Relaxed structures: Ti5Pd

Films of Ti5Pd with (110) faces were cut to different thicknesses. Each has the bulk's composition, and bare surfaces. Indices refer to the conventional cell of the ordered crystal (P4/mmm). On the cubic axes of the simpler crystal in which Ti and Pd aren't told apart, (110) is of the type {100}. The in-plane lattice was held at the bulk's, and all atoms relaxed.

Ti5Pd (P4/mmm), relaxed in r2SCAN+rVV10:
{"group": "P4/mmm", "cell": {"a": 2.909, "c": 11.735}, "sites": [["Pd", "1d", 0.5, 0.5, 0.5], ["Ti", "1a", 0, 0, 0], ["Ti", "2g", 0, 0, 0.3428], ["Ti", "2h", 0.5, 0.5, 0.1769]]}

The (110) surface of Ti5Pd (P4/mmm), 4.1 Å film, relaxed in r2SCAN:
12
Lattice="11.7679 0 0 0 4.1263 0 0 0 15.0481" pbc="T T F"
Ti 4.117 2.063 6.533
Ti 7.651 2.063 6.533
Pd 5.884 0 6.61
Ti 0 2.063 6.643
Ti 2.085 0 6.672
Ti 9.683 0 6.672
Ti 0 0 8.405
Ti 2.085 2.063 8.376
Pd 5.884 2.063 8.438
Ti 9.683 2.063 8.376
Ti 4.117 0 8.515
Ti 7.651 0 8.515

The (110) surface of Ti5Pd (P4/mmm), 4.1 Å film, relaxed in PBEsol:
12
Lattice="11.6029 0 0 0 4.0878 0 0 0 15.0481" pbc="T T F"
Ti 4.042 2.044 6.523
Ti 7.561 2.044 6.523
Pd 5.801 0 6.622
Ti 0 2.044 6.639
Ti 2.052 0 6.677
Ti 9.55 0 6.677
Ti 0 0 8.409
Ti 2.052 2.044 8.371
Pd 5.801 2.044 8.426
Ti 9.55 2.044 8.371
Ti 4.042 0 8.525
Ti 7.561 0 8.525

The (110) surface of Ti5Pd (P4/mmm), 4.1 Å film, relaxed in r2SCAN+rVV10:
12
Lattice="11.7386 0 0 0 4.1128 0 0 0 15.0481" pbc="T T F"
Ti 4.108 2.056 6.528
Ti 7.631 2.056 6.528
Pd 5.869 0 6.612
Ti 0 2.056 6.641
Ti 2.081 0 6.671
Ti 9.657 0 6.671
Ti 0 0 8.407
Ti 2.081 2.056 8.377
Pd 5.869 2.056 8.436
Ti 9.657 2.056 8.377
Ti 4.108 0 8.52
Ti 7.631 0 8.52

The (110) surface of Ti5Pd (P4/mmm), 6.1 Å film, relaxed in r2SCAN:
18
Lattice="11.7679 0 0 0 4.1263 0 0 0 17.0961" pbc="T T F"
Pd 5.884 0 6.511
Ti 4.167 2.063 6.544
Ti 7.601 2.063 6.544
Ti 2.082 0 6.683
Ti 9.686 0 6.683
Ti 0 2.063 6.729
Ti 0 0 8.548
Ti 4.059 0 8.548
Ti 7.709 0 8.548
Ti 2.082 2.063 8.548
Pd 5.884 2.063 8.548
Ti 9.686 2.063 8.548
Ti 2.082 0 10.413
Ti 9.686 0 10.413
Ti 0 2.063 10.367
Pd 5.884 0 10.585
Ti 4.167 2.063 10.552
Ti 7.601 2.063 10.552

The (110) surface of Ti5Pd (P4/mmm), 6.1 Å film, relaxed in PBEsol:
18
Lattice="11.6029 0 0 0 4.0878 0 0 0 17.0961" pbc="T T F"
Pd 5.801 0 6.52
Ti 4.098 2.044 6.541
Ti 7.504 2.044 6.541
Ti 2.05 0 6.691
Ti 9.553 0 6.691
Ti 0 2.044 6.74
Ti 0 0 8.548
Ti 3.999 0 8.548
Ti 7.604 0 8.548
Ti 2.057 2.044 8.548
Pd 5.801 2.044 8.548
Ti 9.546 2.044 8.548
Ti 2.05 0 10.405
Ti 9.553 0 10.405
Ti 0 2.044 10.356
Pd 5.801 0 10.577
Ti 4.098 2.044 10.556
Ti 7.504 2.044 10.556

The (110) surface of Ti5Pd (P4/mmm), 6.1 Å film, relaxed in r2SCAN+rVV10:
18
Lattice="11.7386 0 0 0 4.1128 0 0 0 17.0961" pbc="T T F"
Pd 5.869 0 6.52
Ti 4.157 2.056 6.54
Ti 7.582 2.056 6.54
Ti 2.076 0 6.679
Ti 9.662 0 6.679
Ti 0 2.056 6.726
Ti 0 0 8.548
Ti 4.047 0 8.548
Ti 7.691 0 8.548
Ti 2.077 2.056 8.548
Pd 5.869 2.056 8.548
Ti 9.661 2.056 8.548
Ti 2.076 0 10.417
Ti 9.662 0 10.417
Ti 0 2.056 10.37
Pd 5.869 0 10.576
Ti 4.157 2.056 10.557
Ti 7.582 2.056 10.557

The (110) surface of Ti5Pd (P4/mmm), 8.2 Å film, relaxed in r2SCAN:
24
Lattice="11.7679 0 0 0 4.1263 0 0 0 19.1442" pbc="T T F"
Ti 0 2.063 6.371
Ti 2.118 0 6.475
Ti 9.65 0 6.475
Pd 5.884 0 6.709
Ti 4.215 2.063 6.657
Ti 7.553 2.063 6.657
Ti 0 0 8.189
Ti 1.941 2.063 8.324
Ti 9.826 2.063 8.324
Ti 3.819 0 8.582
Ti 7.948 0 8.582
Pd 5.884 2.063 8.639
Pd 5.884 0 10.506
Ti 3.819 2.063 10.562
Ti 7.948 2.063 10.562
Ti 1.941 0 10.82
Ti 9.826 0 10.82
Ti 0 2.063 10.955
Pd 5.884 2.063 12.435
Ti 4.215 0 12.487
Ti 7.553 0 12.487
Ti 2.118 2.063 12.669
Ti 9.65 2.063 12.669
Ti 0 0 12.773

The (110) surface of Ti5Pd (P4/mmm), 8.2 Å film, relaxed in PBEsol:
24
Lattice="11.6029 0 0 0 4.0878 0 0 0 19.1442" pbc="T T F"
Ti 0 2.044 6.423
Ti 2.076 0 6.512
Ti 9.527 0 6.512
Ti 4.137 2.044 6.648
Ti 7.466 2.044 6.648
Pd 5.801 0 6.711
Ti 0 0 8.239
Ti 1.911 2.044 8.362
Ti 9.692 2.044 8.362
Ti 3.783 0 8.58
Ti 7.82 0 8.58
Pd 5.801 2.044 8.634
Pd 5.801 0 10.51
Ti 3.783 2.044 10.564
Ti 7.82 2.044 10.564
Ti 1.911 0 10.782
Ti 9.692 0 10.782
Ti 0 2.044 10.905
Pd 5.801 2.044 12.434
Ti 4.137 0 12.496
Ti 7.466 0 12.496
Ti 2.076 2.044 12.633
Ti 9.527 2.044 12.633
Ti 0 0 12.721

The (110) surface of Ti5Pd (P4/mmm), 8.2 Å film, relaxed in r2SCAN+rVV10:
24
Lattice="11.7386 0 0 0 4.1128 0 0 0 19.1442" pbc="T T F"
Ti 0 2.056 6.376
Ti 2.112 0 6.48
Ti 9.626 0 6.48
Pd 5.869 0 6.717
Ti 4.203 2.056 6.652
Ti 7.535 2.056 6.652
Ti 0 0 8.199
Ti 1.939 2.056 8.333
Ti 9.799 2.056 8.333
Ti 3.817 0 8.584
Ti 7.922 0 8.584
Pd 5.869 2.056 8.641
Pd 5.869 0 10.504
Ti 3.817 2.056 10.561
Ti 7.922 2.056 10.561
Ti 1.939 0 10.811
Ti 9.799 0 10.811
Ti 0 2.056 10.946
Pd 5.869 2.056 12.427
Ti 4.203 0 12.492
Ti 7.535 0 12.492
Ti 2.112 2.056 12.664
Ti 9.626 2.056 12.664
Ti 0 0 12.768
